Relaxed structures: NbTi3Si2Ge2

Biaxial strain was applied to NbTi3Si2Ge2 in the (001) plane. Positive strain is tensile. Indices refer to the conventional cell of the ordered crystal (Pm). The atoms and the rest of the lattice relaxed, so that the only stress is the imposed one.

NbTi3Si2Ge2 (Pm), -1.5% biaxial strain in the (001) plane, relaxed in PBE:
{"group": "Pm", "cell": {"a": 4.51, "b": 3.583, "c": 7.672, "beta": 90.01}, "sites": [["Ge", "1a", 0.4504, 0, 0.2453], ["Ge", "1b", 0.9472, 0.5, 0.751], ["Nb", "1b", 0.4521, 0.5, 0.5087], ["Si", "1a", 0.44, 0, 0.755], ["Si", "1b", 0.9485, 0.5, 0.249], ["Ti", "1a", 0.9515, 0, 0.0068], ["Ti", "1a", 0.9523, 0, 0.4924], ["Ti", "1b", 0.452, 0.5, 0.9918]]}

NbTi3Si2Ge2 (Pm), +1.5% biaxial strain in the (001) plane, relaxed in PBE:
{"group": "Pm", "cell": {"a": 4.648, "b": 3.692, "c": 7.453, "beta": 90.01}, "sites": [["Ge", "1a", 0.4497, 0, 0.2449], ["Ge", "1b", 0.949, 0.5, 0.7506], ["Nb", "1b", 0.4502, 0.5, 0.5078], ["Si", "1a", 0.4468, 0, 0.7551], ["Si", "1b", 0.9489, 0.5, 0.2495], ["Ti", "1a", 0.9496, 0, 0.006], ["Ti", "1a", 0.9503, 0, 0.4934], ["Ti", "1b", 0.4496, 0.5, 0.9927]]}

NbTi3Si2Ge2 (Pm), +3% biaxial strain in the (001) plane, relaxed in PBE:
{"group": "Pm", "cell": {"a": 4.716, "b": 3.746, "c": 7.342, "beta": 90.0}, "sites": [["Ge", "1a", 0.4494, 0, 0.2446], ["Ge", "1b", 0.9492, 0.5, 0.7504], ["Nb", "1b", 0.4496, 0.5, 0.5069], ["Si", "1a", 0.4485, 0, 0.7551], ["Si", "1b", 0.9492, 0.5, 0.2499], ["Ti", "1a", 0.9493, 0, 0.0053], ["Ti", "1a", 0.9496, 0, 0.4941], ["Ti", "1b", 0.4493, 0.5, 0.9938]]}

NbTi3Si2Ge2 (Pm), +3% biaxial strain in the (001) plane, other dimensions held, relaxed in PBE:
{"group": "Pm", "cell": {"a": 4.716, "b": 3.746, "c": 7.561, "beta": 90.02}, "sites": [["Ge", "1a", 0.4506, 0, 0.2457], ["Ge", "1b", 0.9482, 0.5, 0.7502], ["Nb", "1b", 0.4527, 0.5, 0.5084], ["Si", "1a", 0.439, 0, 0.7543], ["Si", "1b", 0.9469, 0.5, 0.2499], ["Ti", "1a", 0.9517, 0, 0.0063], ["Ti", "1a", 0.953, 0, 0.493], ["Ti", "1b", 0.4519, 0.5, 0.9922]]}
